Crystal record: W4Pt5Cu (P4/mmm)

The starting structure is a calculated one from the Alexandria database (agm006111575).

The geometry is from r2SCAN (our DFT code, 500 eV cutoff) under symmetry constraints. Single-point runs followed with the hybrid HSE06 (our DFT code). Values from PBEsol (our DFT code) and the machine-learned potential MACE-MPA-0 follow a separate relaxation.

Computing times, on virtual CPUs of a shared AMD EPYC server
Method | k-points | One run
r2SCAN (our DFT code) | 12×12×2 | 74 s on 1 CPU
r2SCAN (VASP) | 12×12×2 | not given
PBEsol (our DFT code) | 12×12×2 | 52 s on 1 CPU
r2SCAN+SOC (our DFT code) | 12×12×2 | 83 s on 2 CPUs
HSE06 (our DFT code) | 11×11×2 | 33 s on 8 CPUs
HISS (our DFT code) | 11×11×2 | 36 s on 8 CPUs
MACE-MPA-0 | n/a | under 1 s on 1 CPU
One run is the wall time to compute the 10-atom cell from scratch, at fixed geometry with those k-points, plus any analysis of its bands, orbitals and charges, which differs between methods.

HSE06 tends to make a metal's bands too wide and its moments too large, so a GGA is often nearer to measurement. The density of states is a broadened average over interpolated bands, and can be 20% or more from the value at the Fermi level itself.

Property | Method and value
Formation energy (eV/atom) | r2SCAN gives −0.199, PBEsol gives −0.227, MACE-MPA-0 gives −0.214
Volume per atom (Å³) | r2SCAN gives 14.92, PBEsol gives 14.73, MACE-MPA-0 gives 15.26
Bulk modulus (GPa) | PBEsol gives 295, MACE-MPA-0 gives 264
Density of states at E_F (states/eV per atom) | r2SCAN gives 0.60, HSE06 gives 0.47, PBEsol gives 0.63
Shear modulus (GPa) | PBEsol gives 147, MACE-MPA-0 gives 126
Debye temperature from elasticity (K) | PBEsol gives 367, MACE-MPA-0 gives 343
Highest phonon at Γ (cm⁻¹) | PBEsol gives 222, MACE-MPA-0 gives 193

It has no band gap in r2SCAN, and the states at the Fermi level are mainly W d and Pt d. It has none in HSE06 or HISS either. The force field EAM disagrees on the shear modulus, giving 32 GPa.

At 0 K, PBEsol finds no imaginary vibration at the zone centre.

Tetragonal, P4/mmm (No. 123), with a = 2.737 Å, c = 19.926 Å
Cu 1b (0, 0, 1/2)
W 2g (0, 0, 0.1031), 2g (0, 0, 0.3101)
Pt 1c (1/2, 1/2, 0), 2h (1/2, 1/2, 0.2062), 2h (1/2, 1/2, 0.4067)